Relaxed structures: ZnBi

Biaxial strain was applied to ZnBi in the (001) plane. Positive strain is tensile. The atoms and the rest of the lattice relaxed, so that the only stress is the imposed one.

ZnBi (Pbca), relaxed in PBEsol (VASP):
{"group": "Pbca", "cell": {"a": 6.378, "b": 7.946, "c": 8.294}, "sites": [["Bi", "8c", 0.1442, 0.0911, 0.1144], ["Zn", "8c", 0.042, 0.5997, 0.8767]]}

ZnBi (Pbca), +1.5% biaxial strain in the (001) plane, relaxed in PBEsol (VASP):
{"group": "Pbca", "cell": {"a": 6.474, "b": 8.065, "c": 8.179}, "sites": [["Bi", "8c", 0.1445, 0.0903, 0.1146], ["Zn", "8c", 0.0385, 0.6028, 0.8774]]}

ZnBi (Pbca), +1.5% biaxial strain in the (001) plane, relaxed in LDA (CP2K):
{"group": "Pbca", "cell": {"a": 6.437, "b": 7.959, "c": 8.108}, "sites": [["Bi", "8c", 0.143, 0.0899, 0.1142], ["Zn", "8c", 0.0377, 0.6014, 0.8787]]}

ZnBi (Pbca), +3% biaxial strain in the (001) plane, relaxed in PBEsol (VASP):
{"group": "Pbca", "cell": {"a": 6.57, "b": 8.185, "c": 8.049}, "sites": [["Bi", "8c", 0.1443, 0.088, 0.1167], ["Zn", "8c", 0.0365, 0.6083, 0.8808]]}

ZnBi (Pbca), +3% biaxial strain in the (001) plane, relaxed in LDA (CP2K):
{"group": "Pbca", "cell": {"a": 6.532, "b": 8.077, "c": 7.999}, "sites": [["Bi", "8c", 0.1427, 0.0894, 0.1149], ["Zn", "8c", 0.0358, 0.6044, 0.8802]]}

ZnBi (Pbca), +4.5% biaxial strain in the (001) plane, relaxed in PBEsol (VASP):
{"group": "Pbca", "cell": {"a": 6.666, "b": 8.304, "c": 7.924}, "sites": [["Bi", "8c", 0.1438, 0.0874, 0.1178], ["Zn", "8c", 0.0333, 0.6112, 0.883]]}

ZnBi (Pbca), +4.5% biaxial strain in the (001) plane, relaxed in LDA (CP2K):
{"group": "Pbca", "cell": {"a": 6.627, "b": 8.194, "c": 7.884}, "sites": [["Bi", "8c", 0.1417, 0.0889, 0.1162], ["Zn", "8c", 0.0351, 0.6077, 0.8827]]}

ZnBi (Pbca), +4.5% biaxial strain in the (001) plane, other dimensions held, relaxed in PBEsol (VASP):
{"group": "Pbca", "cell": {"a": 6.666, "b": 8.304, "c": 8.294}, "sites": [["Bi", "8c", 0.142, 0.0869, 0.1148], ["Zn", "8c", 0.0342, 0.6048, 0.8806]]}

ZnBi (Pbca), +4.5% biaxial strain in the (001) plane, other dimensions held, relaxed in LDA (CP2K):
{"group": "Pbca", "cell": {"a": 6.627, "b": 8.194, "c": 8.214}, "sites": [["Bi", "8c", 0.1405, 0.0876, 0.114], ["Zn", "8c", 0.0337, 0.6024, 0.8809]]}
